Relaxed structures: LiCrSe2

The outermost plane of Li on both faces of a (11-20) film of LiCrSe2 was replaced by Na, K or Cu. The film has 16 atoms in its cell. They relaxed, at the in-plane lattice that an earlier step gave it.

A (11-20) film of LiCrSe2, about 7 Å thick ({110} on the underlying cubic axes), spin-polarized, relaxed in PBEsol:
16
Lattice="6.5199 0.0002 0 -2.0472 5.9874 0 0 0 18.4803" pbc="T T F"
Se 1.419 1.487 6.39
Se 3.053 4.501 6.39
Li -1.024 2.994 6.685
Cr 3.26 0 6.866
Li 0 0 7.91
Cr 2.236 2.994 8.201
Se 4.262 1.52 8.413
Se 0.211 4.468 8.413
Se 1.234 1.474 10.067
Se 3.238 4.513 10.067
Cr 3.26 0 10.279
Li -1.024 2.994 10.57
Cr 2.236 2.994 11.615
Li 0 0 11.795
Se 4.077 1.507 12.091
Se 0.396 4.48 12.091

A (11-20) film of LiCrSe2, about 7 Å thick ({110} on the underlying cubic axes), spin-polarized, relaxed in r2SCAN:
16
Lattice="6.5199 0.0002 0 -2.0472 5.9874 0 0 0 18.4803" pbc="T T F"
Se 1.368 1.493 6.338
Se 3.104 4.495 6.338
Cr 3.26 0 6.75
Li -1.024 2.994 6.657
Li 0 0 7.876
Cr 2.236 2.994 8.179
Se 4.263 1.487 8.36
Se 0.209 4.501 8.36
Se 1.233 1.507 10.12
Se 3.24 4.48 10.12
Cr 3.26 0 10.301
Li -1.024 2.994 10.604
Cr 2.236 2.994 11.73
Li 0 0 11.823
Se 4.128 1.501 12.142
Se 0.345 4.487 12.142

A (11-20) film of LiCrSe2, about 7 Å thick ({110} on the underlying cubic axes), with Na for the outermost Li, spin-polarized, relaxed in PBEsol:
16
Lattice="6.5199 0.0002 0 -2.0472 5.9874 0 0 0 18.6883" pbc="T T F"
Na -1.024 2.994 6.272
Se 1.494 1.447 6.436
Se 2.978 4.54 6.436
Cr 3.26 0 7.099
Li 0 0 7.972
Cr 2.236 2.994 8.285
Se 4.287 1.554 8.572
Se 0.186 4.434 8.572
Se 1.209 1.44 10.116
Se 3.263 4.548 10.116
Cr 3.26 0 10.404
Li -1.024 2.994 10.717
Cr 2.236 2.994 11.59
Se 4.002 1.547 12.253
Se 0.471 4.441 12.253
Na 0 0 12.417

A (11-20) film of LiCrSe2, about 7 Å thick ({110} on the underlying cubic axes), with Na for the outermost Li, spin-polarized, relaxed in r2SCAN:
16
Lattice="6.5199 0.0002 0 -2.0472 5.9874 0 0 0 18.6883" pbc="T T F"
Na -1.024 2.994 6.257
Se 1.423 1.464 6.406
Se 3.05 4.524 6.406
Cr 3.26 0 6.918
Li 0 0 7.976
Cr 2.236 2.994 8.289
Se 4.27 1.498 8.499
Se 0.203 4.489 8.499
Se 1.226 1.495 10.189
Se 3.247 4.492 10.189
Cr 3.26 0 10.4
Li -1.024 2.994 10.712
Cr 2.236 2.994 11.77
Se 4.073 1.53 12.283
Se 0.399 4.457 12.283
Na 0 0 12.432

A (11-20) film of LiCrSe2, about 7 Å thick ({110} on the underlying cubic axes), with K for the outermost Li, spin-polarized, relaxed in PBEsol:
16
Lattice="6.5199 0.0002 0 -2.0472 5.9874 0 0 0 18.6883" pbc="T T F"
K -1.024 2.994 5.829
Se 1.64 1.368 6.345
Se 2.833 4.62 6.345
Cr 3.26 0 7.349
Li 0 0 7.877
Cr 2.236 2.994 8.198
Se 4.34 1.628 8.654
Se 0.132 4.359 8.654
Se 1.156 1.366 10.034
Se 3.317 4.622 10.034
Cr 3.26 0 10.49
Li -1.024 2.994 10.812
Cr 2.236 2.994 11.339
Se 3.856 1.626 12.343
Se 0.616 4.361 12.343
K 0 0 12.859

A (11-20) film of LiCrSe2, about 7 Å thick ({110} on the underlying cubic axes), with K for the outermost Li, spin-polarized, relaxed in r2SCAN:
16
Lattice="6.5199 0.0002 0 -2.0472 5.9874 0 0 0 18.6883" pbc="T T F"
K -1.024 2.994 5.651
Se 1.49 1.43 6.377
Se 2.982 4.557 6.377
Cr 3.26 0 7.01
Li 0 0 7.961
Cr 2.236 2.994 8.29
Se 4.29 1.531 8.527
Se 0.182 4.457 8.527
Se 1.206 1.463 10.161
Se 3.267 4.524 10.161
Cr 3.26 0 10.399
Li -1.024 2.994 10.727
Cr 2.236 2.994 11.678
Se 4.006 1.564 12.311
Se 0.467 4.424 12.311
K 0 0 13.038

A (11-20) film of LiCrSe2, about 7 Å thick ({110} on the underlying cubic axes), with Cu for the outermost Li, spin-polarized, relaxed in PBEsol:
16
Lattice="6.5199 0.0002 0 -2.0472 5.9874 0 0 0 18.6883" pbc="T T F"
Se 1.339 1.514 6.472
Se 3.134 4.474 6.472
Cr 3.26 0 6.826
Cu -1.024 2.994 7.354
Li 0 0 7.98
Cr 2.236 2.994 8.21
Se 4.198 1.452 8.478
Se 0.274 4.536 8.478
Se 1.298 1.542 10.211
Se 3.175 4.445 10.211
Cr 3.26 0 10.478
Li -1.024 2.994 10.708
Cu 0 0 11.334
Cr 2.236 2.994 11.862
Se 4.157 1.48 12.217
Se 0.315 4.507 12.217

A (11-20) film of LiCrSe2, about 7 Å thick ({110} on the underlying cubic axes), with Cu for the outermost Li, spin-polarized, relaxed in r2SCAN:
16
Lattice="6.5199 0.0002 0 -2.0472 5.9874 0 0 0 18.6883" pbc="T T F"
Se 1.307 1.528 6.422
Se 3.165 4.46 6.422
Cr 3.26 0 6.755
Cu -1.024 2.994 7.206
Li 0 0 7.928
Cr 2.236 2.994 8.215
Se 4.232 1.45 8.426
Se 0.241 4.537 8.426
Se 1.264 1.543 10.263
Se 3.208 4.444 10.263
Cr 3.26 0 10.474
Li -1.024 2.994 10.76
Cu 0 0 11.483
Cr 2.236 2.994 11.933
Se 4.189 1.466 12.266
Se 0.284 4.521 12.266
